Relaxed structures: CdTe

In CdTe, every Cd atom was replaced by Zn or Pb. Each began in the structure of CdTe, and the atoms and the lattice relaxed within its symmetry.

PbTe (F-43m), unstable to distortion according to a learned potential, relaxed in LDA (VASP):
{"group": "F-43m", "cell": {"a": 7.136}, "sites": [["Pb", "4a", 0, 0, 0], ["Te", "4c", 0.25, 0.25, 0.25]]}
